Relaxed structures: BaSr2Ti3O9

One point defect at a time was put into BaSr2Ti3O9: O vacancy (site 4 of 4); Sr vacancy. The perfect cell has 30 atoms. Its lattice was held, and the atoms relaxed.

A neutral O vacancy (site 4 of 4) in BaSr2Ti3O9 (P4/mmm), 30-atom cell, spin-polarized, relaxed in r2SCAN (VASP) (doubtful: the cell's symmetry or starting geometry may have kept it from a lower structure):
{"group": "I4/mmm", "cell": {"a": 5.575, "c": 23.65}, "sites": [["Ba", "4c", 0, 0.5, 0], ["O", "2a", 0, 0, 0], ["O", "4e", 0, 0, 0.166], ["O", "4e", 0, 0, 0.331], ["O", "8f", 0.25, 0.25, 0.25], ["O", "16m", 0.2471, 0.2471, 0.4155], ["Sr", "8g", 0, 0.5, 0.1687], ["Ti", "4e", 0, 0, 0.0839], ["Ti", "4e", 0, 0, 0.2472], ["Ti", "4e", 0, 0, 0.4079]]}

A neutral O vacancy (site 4 of 4) in BaSr2Ti3O9 (P4/mmm), 30-atom cell, spin-polarized, relaxed in PBEsol (VASP) (doubtful: the cell's symmetry or starting geometry may have kept it from a lower structure):
{"group": "I4/mmm", "cell": {"a": 5.546, "c": 23.526}, "sites": [["Ba", "4c", 0, 0.5, 0], ["O", "2a", 0, 0, 0], ["O", "4e", 0, 0, 0.1657], ["O", "4e", 0, 0, 0.3311], ["O", "8f", 0.25, 0.25, 0.25], ["O", "16m", 0.2468, 0.2468, 0.4161], ["Sr", "8g", 0, 0.5, 0.1687], ["Ti", "4e", 0, 0, 0.0835], ["Ti", "4e", 0, 0, 0.2469], ["Ti", "4e", 0, 0, 0.4078]]}
